Pr2Fe6Sn3 (Amm2)

The starting structure is that of Sm2Zn6Ge3 (P-62m), with Sm replaced by Pr, Zn replaced by Fe, and Ge replaced by Sn.

Method
VASP relaxed the atoms and the lattice in PBE, with PBE PAW potentials (Fe_pv, Sn_d, Pr_3), a 520 eV cutoff, Gaussian smearing of 0.1 eV and 6×4×2 k-points along the computed cell's own vectors. The spins are collinear and spin–orbit coupling is left out, so no moment has an orbital part. An atom's moment is the part within a sphere round it, so the atoms' moments needn't add up to the cell's. In a test, such moments on V to Ni lay typically 0.2 to 0.4 μB from measured ordered moments. In a test, a search of spin orders like the one below ended with antiparallel spins for three in four known antiferromagnets, and with parallel ones for seven in eight ferromagnets.

Computing times, on virtual CPUs of a shared Intel Xeon server
Method | k-points | Work | Runs | Total CPU time
PBE (VASP) | 6×4×2 | 1 cell of 22 atoms, relaxed | 22 | 52 h
A total includes any relaxation, mostly from another method's geometry, and further runs for band edges, spin states, other properties or references, whose cells and meshes can differ.

The 4f electrons of Pr are frozen in the core, as in Pr³⁺, so no computed moment includes theirs. By Hund's rules the free ion has 3.2 μB, from spin and orbit together, and a crystal's field can lower that. The PBE formation energy is against the pure elements, each relaxed by the same method, and has no fitted corrections. In a test on known compounds, such values lay typically 0.05 eV per atom from measured enthalpies, and over 0.18 in one case of ten. It doesn't show whether the crystal is stable against other compounds.

Structure
The crystal is orthorhombic (Amm2). Its 22-atom cell in fractional coordinates:
a, b, c = 4.261, 8.679, 11.663 Å; α, β, γ = 90°, 90°, 90°
Fe 0.5 0.8317 0
Fe 0.5 0.5709 0.3929
Fe 0 0.149 0
Fe 0 0.4075 0.3993
Fe 0.5 0.0709 0.1071
Fe 0 0.9075 0.1007
Fe 0.5 0.3317 0.5
Fe 0.5 0.0709 0.8929
Fe 0 0.649 0.5
Fe 0 0.9075 0.8993
Fe 0.5 0.5709 0.6071
Fe 0 0.4075 0.6007
Sn 0.5 0.3493 0
Sn 0.5 0.3065 0.2703
Sn 0.5 0.8065 0.2297
Sn 0.5 0.8493 0.5
Sn 0.5 0.8065 0.7703
Sn 0.5 0.3065 0.7297
Pr 0 0.5501 0.161
Pr 0 0.0501 0.339
Pr 0 0.0501 0.661
Pr 0 0.5501 0.839

Spin moments in μB, without the 4f electrons of Pr, in the same order of atoms:
PBE: 2.36 −2.32 2.49 −2.11 2.32 2.11 −2.36 2.32 −2.49 2.11 −2.32 −2.11 −0.10 0.08 −0.08 0.10 −0.08 0.08 0.02 −0.02 −0.02 0.02

Results
Property | Method and value
Net spin moment of the 22-atom cell, without the 4f electrons of Pr | PBE gives 0.00 μB
Formation energy | PBE gives −0.108 eV/atom
Volume | PBE gives 19.61 Å³ per atom

In PBE the state given has antiparallel spins that cancel, and no gap or one of under 0.1 eV. Its spins started with sizes of 3 μB on Fe. The cell was doubled to hold this order. The crystal was first relaxed from a start with parallel spins, and two other patterns of signs were then tried at that geometry. The lower lay 7 meV per atom of Fe below the first state, so it was relaxed in its turn and is the one given. The first had parallel spins, with a net moment of 24.84 μB for this cell. So small a difference leaves the true order open. The relaxation kept the symmetry of the atoms and their starting spins. Any distortions of under 0.02 Å were then averaged out. The crystal started in the space group P-62m and ended in Amm2. That change may belong to this one state at 0 K, and need not be seen in a sample.